Orthorhombic TaMo2Si6 from first principles

TaMo2Si6 was modelled from TaSi2 (P6222) by replacing 66.7% of the Ta by Nb in an ordered pattern, then replacing Nb by Mo.

How was it computed?
GPAW relaxed the cell in PBE, with GPAW's PBE PAW data sets, plane waves to 500 eV, Gaussian smearing of 0.1 eV. A copy was also relaxed with the machine-learned potential PET-OMat-S.

Computing times, on virtual CPUs of a shared server
Method | k-points | One run
PBE (GPAW) | 8×8×5 | 3.7 min on 2 CPUs
r2SCAN+rVV10 (VASP) | 8×8×5 | not given
PET-OMat-S | n/a | under 1 s on 1 CPU
One run is the wall time to compute the 9-atom cell from scratch, at fixed geometry with those k-points, plus any analysis of its bands, orbitals and charges, which differs between methods.

The density of states is a broadened average over interpolated bands, and can be 20% or more from the value at the Fermi level itself.

Where are the atoms?
{"space_group": "C222 (No. 21)", "abc_angstrom": [4.712, 8.104, 6.576], "angles": [90, 90, 90], "sites": [["Si", "8l", 0.2418, 0.0819, 0.665], ["Si", "4g", 0, 0.1629, 0], ["Ta", "2b", 0, 0.5, 0], ["Mo", "4k", 0.25, 0.25, 0.3349]]}

What is known of its stability?
At 0 K, PET-OMat-S finds no imaginary vibration in a supercell of 72 atoms.

What does the calculation predict?
Formation energy (eV/atom): PBE gives −0.451, PET-OMat-S gives −0.448
Volume per atom (Å³): PBE gives 13.95, PET-OMat-S gives 13.90
Bulk modulus (GPa): PET-OMat-S gives 194
Density of states at E_F (states/eV per atom): PBE gives 0.30

It has no band gap in PBE, and the states at the Fermi level are mainly Mo d and Ta d.